Crystal record: CuLaNb2O7 (I-4m2)

This crystal was modelled from LiLaNb2O7 (I-4m2) by replacing Li by Cu.

Method
The geometry is from PBEsol (420 eV cutoff) under symmetry constraints. Values from the machine-learned potential SevenNet-l3i5 follow a separate relaxation.

Computing times, on virtual CPUs of a shared Intel Xeon (Granite Rapids) server
Method | k-points | One run
PBEsol | 8×8×8 | 2.8 min on 1 CPU
SevenNet-l3i5 | n/a | under 1 s on 1 CPU
One run is the wall time to compute the 11-atom cell from scratch, at fixed geometry with those k-points, plus any analysis of its bands, orbitals and charges, which differs between methods.

A machine-learned potential finds that this structure, once disturbed, distorts and gains at least 37 meV per atom. The density of states is a broadened average over interpolated bands, and can be 20% or more from the value at the Fermi level itself. The orbitals' densities at the program's own Fermi level add up to more than the PBEsol density of states. Two such values in three are over 10% too low, and some by half.

Structure
data_CuLaNb2O7
_symmetry_space_group_name_H-M 'I-4m2'
_symmetry_Int_Tables_number 119
_cell_length_a 3.853
_cell_length_b 3.853
_cell_length_c 19.069
_cell_angle_alpha 90
_cell_angle_beta 90
_cell_angle_gamma 90
loop_
_atom_site_label
_atom_site_fract_x
_atom_site_fract_y
_atom_site_fract_z
Cu1 0.5 0 0.25
O1 0.5 0 0.0928
O2 0 0 0.5
O3 0 0 0.2859
O4 0 0.5 0.0968
Nb1 0 0 0.3813
La1 0 0 0

Properties
Property | Method and value
Formation energy (eV/atom) | PBEsol gives −2.581, SevenNet-l3i5 gives −2.454
Volume per atom (Å³) | PBEsol gives 12.87, SevenNet-l3i5 gives 13.70
Density of states within 0.4 eV of E_F (states/eV per atom) | PBEsol gives 0.18

It has no band gap in PBEsol, and the states at the Fermi level are mainly Nb d and Cu d.

Stability
At 0 K, SevenNet-l3i5 finds a vibration that is very soft or unstable.